Computed properties of K2PbWF12 (Cmmm)

This crystal was built from K2SnWF12 (Cmmm; itself made from KBiF6 by substitution) by replacing Sn by Pb.

LDA: plane-wave DFT (GPAW), gave the structure
PBE0@PBE: hybrid DFT (GPAW), at the LDA geometry
PET-MAD-S 1.6: machine-learned potential, relaxed for itself

Computing times, on virtual CPUs of a shared server
Method | k-points | One run
LDA (GPAW) | 5×5×3 | 3.6 min on 4 CPUs
PBE0@PBE (GPAW) | 3×3×2 | 2.8 min on 6 CPUs
PET-MAD-S 1.6 | n/a | under 1 s on 1 CPU
One run is the wall time to compute the 16-atom cell from scratch, at fixed geometry with those k-points, plus any analysis of its bands, orbitals and charges, which differs between methods.

The PBE0@PBE k-mesh misses a band edge, which was reached by a step of 0.14 eV along the LDA bands. Spin-orbit coupling is left out of the properties listed below, though the crystal holds Pb and W.

The crystal is orthorhombic (Cmmm). Its primitive cell in POSCAR format:
K2PbWF12
1.0
0 -3.6262 -3.8338
0 -3.6262 3.8338
-9.2039 0 0
F K Pb W
12 2 1 1
Direct
0.7169 0.7169 0
0.2831 0.2831 0
0.2391 0.7609 0.5
0.7609 0.2391 0.5
0.8161 0.1839 0.1631
0.1839 0.8161 0.1631
0.1818 0.1818 0.6363
0.8182 0.8182 0.6363
0.1818 0.1818 0.3637
0.8182 0.8182 0.3637
0.1839 0.8161 0.8369
0.8161 0.1839 0.8369
0.5 0.5 0.206
0.5 0.5 0.794
0 0 0
0 0 0.5

Property | LDA | PBE0@PBE | PET-MAD-S 1.6
Band gap (eV) | 2.36 | 5.44 | n/a
Formation energy (eV/atom) | −2.693 | n/a | −2.713
Volume per atom (Å³) | 15.99 | n/a | 18.02

In LDA the valence edge is mainly F p; the conduction edge is mainly W d and F p. Local-orbital PBE in the program CP2K disagrees on the volume per atom, giving 20.19 Å³.

At 0 K, PET-MAD-S 1.6 finds it unstable, with imaginary vibration at the zone centre (down to 51i cm⁻¹).